Relaxed structures: AgCu2AsTe4

In AgCu2AsTe4, every As atom was replaced by P or Sb. Each began in the structure of AgCu2AsTe4, and the atoms and the lattice relaxed within its symmetry.

AgCu2AsTe4 (I-42m), relaxed in HSE06 (our DFT code):
{"group": "I-42m", "cell": {"a": 6.213, "c": 11.691}, "sites": [["Ag", "2a", 0, 0, 0], ["As", "2b", 0, 0, 0.5], ["Cu", "4d", 0, 0.5, 0.25], ["Te", "8i", 0.2371, 0.2371, 0.6357]]}

AgCu2AsTe4 (I-42m), relaxed in rev-vdW-DF2 (CP2K):
{"group": "I-42m", "cell": {"a": 6.226, "c": 12.075}, "sites": [["Ag", "2a", 0, 0, 0], ["As", "2b", 0, 0, 0.5], ["Cu", "4d", 0, 0.5, 0.25], ["Te", "8i", 0.2464, 0.2464, 0.6382]]}

AgCu2PTe4 (I-42m), relaxed in HSE06 (our DFT code):
{"group": "I-42m", "cell": {"a": 6.185, "c": 11.41}, "sites": [["Ag", "2a", 0, 0, 0], ["Cu", "4d", 0, 0.5, 0.25], ["P", "2b", 0, 0, 0.5], ["Te", "8i", 0.2285, 0.2285, 0.6322]]}

AgCu2PTe4 (I-42m), relaxed in rev-vdW-DF2 (CP2K):
{"group": "I-42m", "cell": {"a": 6.217, "c": 11.671}, "sites": [["Ag", "2a", 0, 0, 0], ["Cu", "4d", 0, 0.5, 0.25], ["P", "2b", 0, 0, 0.5], ["Te", "8i", 0.2362, 0.2362, 0.6348]]}

AgCu2SbTe4 (I-42m), relaxed in rev-vdW-DF2 (CP2K):
{"group": "I-42m", "cell": {"a": 6.28, "c": 12.497}, "sites": [["Ag", "2a", 0, 0, 0], ["Cu", "4d", 0, 0.5, 0.25], ["Sb", "2b", 0, 0, 0.5], ["Te", "8i", 0.2423, 0.2423, 0.1427]]}

AgCu2SbTe4 (I-42m), held on the lattice of AgCu2AsTe4, relaxed in r2SCAN (our DFT code):
{"group": "I-42m", "cell": {"a": 6.162, "c": 11.808}, "sites": [["Ag", "2a", 0, 0, 0], ["Cu", "4d", 0, 0.5, 0.25], ["Sb", "2b", 0, 0, 0.5], ["Te", "8i", 0.2463, 0.2463, 0.1423]]}

AgCu2SbTe4 (I-42m), held on the lattice of AgCu2AsTe4, relaxed in PBEsol (our DFT code):
{"group": "I-42m", "cell": {"a": 6.082, "c": 11.784}, "sites": [["Ag", "2a", 0, 0, 0], ["Cu", "4d", 0, 0.5, 0.25], ["Sb", "2b", 0, 0, 0.5], ["Te", "8i", 0.2425, 0.2425, 0.143]]}

AgCu2SbTe4 (I-42m), held on the lattice of AgCu2AsTe4, relaxed in HSE06 (our DFT code):
{"group": "I-42m", "cell": {"a": 6.212, "c": 11.694}, "sites": [["Ag", "2a", 0, 0, 0], ["Cu", "4d", 0, 0.5, 0.25], ["Sb", "2b", 0, 0, 0.5], ["Te", "8i", 0.2495, 0.2495, 0.6406]]}

AgCu2SbTe4 (I-42m), held on the lattice of AgCu2AsTe4, relaxed in rev-vdW-DF2 (CP2K):
{"group": "I-42m", "cell": {"a": 6.226, "c": 12.075}, "sites": [["Ag", "2a", 0, 0, 0], ["Cu", "4d", 0, 0.5, 0.25], ["Sb", "2b", 0, 0, 0.5], ["Te", "8i", 0.2422, 0.2422, 0.1431]]}
